Tetragonal Hf2AuAs4 from first principles

Hf2AuAs4 was built from Hf2CuAs4 (P-4m2) by replacing Cu by Au.

We optimised the atoms and lattice with plane-wave r2SCAN in VASP, keeping the symmetry. We then ran RPA@r2SCAN (VASP) on the result. For comparison we relaxed it with PBEsol (VASP) and the machine-learned potential PET-MAD-S 1.6.

Computing times, on virtual CPUs of a shared Intel Xeon server
Method | k-points | One run
r2SCAN (VASP) | 10×10×4 | not given
r2SCAN (GPAW) | 10×10×4 | 2.4 min on 6 CPUs
PBEsol (VASP) | 10×10×4 | not given
MVS (VASP) | 10×10×4 | not given
HSE06 (VASP) | 8×8×4 | not given
RPA@r2SCAN (VASP) | n/a | not given
PET-MAD-S 1.6 | n/a | under 1 s on 1 CPU
One run is the wall time to compute the 7-atom cell from scratch, at fixed geometry with those k-points, plus any analysis of its bands, orbitals and charges, which differs between methods. HSE06 (VASP) takes its exact exchange from every second k-point along each axis. The RPA's time for a cell covers about twenty starts of its program, on the primitive cell and several k-meshes, which count as one run.

The RPA's numerical error is about 5 meV per atom in a crystal with a clear gap and 15 in one without, or at times three times that, so it doesn't resolve smaller differences. The density of states is a broadened average over interpolated bands, and can be 20% or more from the value at the Fermi level itself.

The crystal is tetragonal (P-4m2). Its primitive cell in POSCAR format:
Hf2AuAs4
1.0
3.7433 0 0
0 3.7433 0
0 0 9.6167
Au As Hf
1 4 2
Direct
0 0 0
0.5 0.5 0.5
0 0 0.5
0 0.5 0.8137
0.5 0 0.1863
0 0.5 0.2802
0.5 0 0.7198

At 0 K, PET-MAD-S 1.6 finds no imaginary vibration in a supercell of 28 atoms.

Formation energy (eV/atom): r2SCAN gives −0.652, PBEsol gives −0.619, RPA@r2SCAN gives −0.569, PET-MAD-S 1.6 gives −0.637
Volume per atom (Å³): r2SCAN gives 19.25, PBEsol gives 18.81, PET-MAD-S 1.6 gives 19.39
Bulk modulus (GPa): PET-MAD-S 1.6 gives 112
Density of states at E_F (states/eV per atom): r2SCAN gives 0.17, PBEsol gives 0.22

It has no band gap in r2SCAN, and the states at the Fermi level are mainly As p and Hf d. It has none in HSE06 either.